Relaxed structures: WMnFeAl

In WMnFeAl, every Fe atom was replaced by Cr, Ni, Mo or Ru. Each began in the structure of WMnFeAl, and the atoms and the lattice relaxed within its symmetry.

WMnFeAl (F-43m), relaxed in LDA (GPAW):
{"group": "F-43m", "cell": {"a": 5.756}, "sites": [["Al", "4b", 0, 0, 0.5], ["Fe", "4d", 0.25, 0.25, 0.75], ["Mn", "4c", 0.25, 0.25, 0.25], ["W", "4a", 0, 0, 0]]}

WMnFeAl (F-43m), relaxed in SCAN (VASP):
{"group": "F-43m", "cell": {"a": 5.792}, "sites": [["Al", "4b", 0, 0, 0.5], ["Fe", "4c", 0.25, 0.25, 0.25], ["Mn", "4d", 0.25, 0.25, 0.75], ["W", "4a", 0, 0, 0]]}

WMnCrAl (F-43m), spin-polarized, relaxed in PBEsol (our DFT code):
{"group": "F-43m", "cell": {"a": 5.898}, "sites": [["Al", "4b", 0, 0, 0.5], ["Cr", "4c", 0.25, 0.25, 0.25], ["Mn", "4d", 0.25, 0.25, 0.75], ["W", "4a", 0, 0, 0]]}

WMnCrAl (F-43m), spin-polarized, relaxed in SCAN (VASP):
{"group": "F-43m", "cell": {"a": 5.909}, "sites": [["Al", "4b", 0, 0, 0.5], ["Cr", "4d", 0.25, 0.25, 0.75], ["Mn", "4c", 0.25, 0.25, 0.25], ["W", "4a", 0, 0, 0]]}

WMnCrAl (F-43m), spin-polarized, relaxed in HSE06 (our DFT code) (doubtful):
{"group": "F-43m", "cell": {"a": 6.219}, "sites": [["Al", "4b", 0, 0, 0.5], ["Cr", "4d", 0.25, 0.25, 0.75], ["Mn", "4c", 0.25, 0.25, 0.25], ["W", "4a", 0, 0, 0]]}

WMnNiAl (F-43m), relaxed in PBEsol (our DFT code):
{"group": "F-43m", "cell": {"a": 5.845}, "sites": [["Al", "4b", 0, 0, 0.5], ["Mn", "4d", 0.25, 0.25, 0.75], ["Ni", "4c", 0.25, 0.25, 0.25], ["W", "4a", 0, 0, 0]]}

WMnNiAl (F-43m), relaxed in SCAN (VASP):
{"group": "F-43m", "cell": {"a": 5.836}, "sites": [["Al", "4b", 0, 0, 0.5], ["Mn", "4d", 0.25, 0.25, 0.75], ["Ni", "4c", 0.25, 0.25, 0.25], ["W", "4a", 0, 0, 0]]}

WMnNiAl (F-43m), relaxed in HSE06 (our DFT code):
{"group": "F-43m", "cell": {"a": 5.852}, "sites": [["Al", "4b", 0, 0, 0.5], ["Mn", "4d", 0.25, 0.25, 0.75], ["Ni", "4c", 0.25, 0.25, 0.25], ["W", "4a", 0, 0, 0]]}

WMnMoAl (F-43m), spin-polarized, relaxed in PBEsol (our DFT code):
{"group": "F-43m", "cell": {"a": 6.079}, "sites": [["Al", "4b", 0, 0, 0.5], ["Mn", "4c", 0.25, 0.25, 0.25], ["Mo", "4d", 0.25, 0.25, 0.75], ["W", "4a", 0, 0, 0]]}

WMnMoAl (F-43m), spin-polarized, relaxed in SCAN (VASP):
{"group": "F-43m", "cell": {"a": 6.165}, "sites": [["Al", "4b", 0, 0, 0.5], ["Mn", "4d", 0.25, 0.25, 0.75], ["Mo", "4c", 0.25, 0.25, 0.25], ["W", "4a", 0, 0, 0]]}

WMnMoAl (F-43m), spin-polarized, relaxed in HSE06 (our DFT code):
{"group": "F-43m", "cell": {"a": 6.245}, "sites": [["Al", "4b", 0, 0, 0.5], ["Mn", "4c", 0.25, 0.25, 0.25], ["Mo", "4d", 0.25, 0.25, 0.75], ["W", "4a", 0, 0, 0]]}

WMnRuAl (F-43m), relaxed in PBEsol (our DFT code):
{"group": "F-43m", "cell": {"a": 5.956}, "sites": [["Al", "4b", 0, 0, 0.5], ["Mn", "4d", 0.25, 0.25, 0.75], ["Ru", "4c", 0.25, 0.25, 0.25], ["W", "4a", 0, 0, 0]]}

WMnRuAl (F-43m), relaxed in LDA (GPAW):
{"group": "F-43m", "cell": {"a": 5.913}, "sites": [["Al", "4b", 0, 0, 0.5], ["Mn", "4c", 0.25, 0.25, 0.25], ["Ru", "4d", 0.25, 0.25, 0.75], ["W", "4a", 0, 0, 0]]}

WMnRuAl (F-43m), relaxed in SCAN (VASP):
{"group": "F-43m", "cell": {"a": 5.955}, "sites": [["Al", "4b", 0, 0, 0.5], ["Mn", "4d", 0.25, 0.25, 0.75], ["Ru", "4c", 0.25, 0.25, 0.25], ["W", "4a", 0, 0, 0]]}

WMnRuAl (F-43m), relaxed in HSE06 (our DFT code):
{"group": "F-43m", "cell": {"a": 5.96}, "sites": [["Al", "4b", 0, 0, 0.5], ["Mn", "4c", 0.25, 0.25, 0.25], ["Ru", "4d", 0.25, 0.25, 0.75], ["W", "4a", 0, 0, 0]]}

WMnMoAl (F-43m), held on the lattice of WMnFeAl, spin-polarized, relaxed in r2SCAN (our DFT code):
{"group": "F-43m", "cell": {"a": 5.817}, "sites": [["Al", "4b", 0, 0, 0.5], ["Mn", "4c", 0.25, 0.25, 0.25], ["Mo", "4d", 0.25, 0.25, 0.75], ["W", "4a", 0, 0, 0]]}

WMnMoAl (F-43m), held on the lattice of WMnFeAl, spin-polarized, relaxed in PBEsol (our DFT code):
{"group": "F-43m", "cell": {"a": 5.799}, "sites": [["Al", "4b", 0, 0, 0.5], ["Mn", "4d", 0.25, 0.25, 0.75], ["Mo", "4c", 0.25, 0.25, 0.25], ["W", "4a", 0, 0, 0]]}

WMnMoAl (F-43m), held on the lattice of WMnFeAl, spin-polarized, relaxed in SCAN (VASP):
{"group": "F-43m", "cell": {"a": 5.792}, "sites": [["Al", "4b", 0, 0, 0.5], ["Mn", "4d", 0.25, 0.25, 0.75], ["Mo", "4c", 0.25, 0.25, 0.25], ["W", "4a", 0, 0, 0]]}

WMnMoAl (F-43m), held on the lattice of WMnFeAl, spin-polarized, relaxed in HSE06 (our DFT code):
{"group": "F-43m", "cell": {"a": 5.793}, "sites": [["Al", "4b", 0, 0, 0.5], ["Mn", "4d", 0.25, 0.25, 0.75], ["Mo", "4c", 0.25, 0.25, 0.25], ["W", "4a", 0, 0, 0]]}
